Relaxed structures: ZrWSi

Films of ZrWSi with (010) faces were cut to different thicknesses. Each has the bulk's composition, and bare surfaces. Indices refer to the conventional cell of the ordered crystal (Ima2). On the tetragonal axes of the simpler crystal in which Zr and W aren't told apart, (010) is of the type {100}. The in-plane lattice was held at the bulk's, and all atoms relaxed.

The (010) surface of ZrWSi (Ima2), 6.2 Å film, relaxed in PBEsol (VASP):
12
Lattice="6.1492 0 0 0 5.1057 0 0 0 18.3423" pbc="T T F"
Zr 5.424 3.829 6.64
W 3.61 1.276 7.141
Si 1.588 2.658 7.424
Si 1.588 5.001 7.424
Zr 5.657 1.276 8.661
W 3.656 3.829 8.651
Zr 2.582 1.276 9.681
W 0.581 3.829 9.692
Si 4.663 2.658 10.918
Si 4.663 5.001 10.918
W 0.535 1.276 11.202
Zr 2.35 3.829 11.703

The (010) surface of ZrWSi (Ima2), 9.4 Å film, relaxed in PBEsol (VASP):
18
Lattice="6.1492 0 0 0 5.1057 0 0 0 21.463" pbc="T T F"
Zr 5.419 3.829 6.712
W 3.613 1.276 7.156
Si 1.585 2.644 7.373
Si 1.585 5.015 7.373
Zr 5.694 1.276 8.609
W 3.543 3.829 8.651
W 0.644 3.829 9.56
Zr 2.431 1.276 9.696
Si 4.695 0 10.731
Si 4.695 2.553 10.731
Zr 2.431 3.829 11.767
W 0.644 1.276 11.903
W 3.543 1.276 12.812
Zr 5.694 3.829 12.854
Si 1.585 0.091 14.09
Si 1.585 2.462 14.09
W 3.613 3.829 14.307
Zr 5.419 1.276 14.751

The (010) surface of ZrWSi (Ima2), 12.5 Å film, relaxed in PBEsol (VASP):
24
Lattice="6.1492 0 0 0 5.1057 0 0 0 24.5837" pbc="T T F"
Zr 5.405 3.829 6.699
W 3.589 1.276 7.176
Si 1.564 2.651 7.373
Si 1.564 5.007 7.373
Zr 5.694 1.276 8.599
W 3.534 3.829 8.654
W 0.61 3.829 9.574
Zr 2.442 1.276 9.688
Si 4.699 2.565 10.713
Si 4.699 5.094 10.713
Zr 2.511 3.829 11.695
W 0.585 1.276 11.841
W 3.659 1.276 12.743
Zr 5.586 3.829 12.889
Si 1.625 2.565 13.871
Si 1.625 5.094 13.871
Zr 5.516 1.276 14.896
W 3.684 3.829 15.01
W 0.459 3.829 15.93
Zr 2.619 1.276 15.985
Si 4.639 2.651 17.211
Si 4.639 5.007 17.211
W 0.514 1.276 17.407
Zr 2.33 3.829 17.884
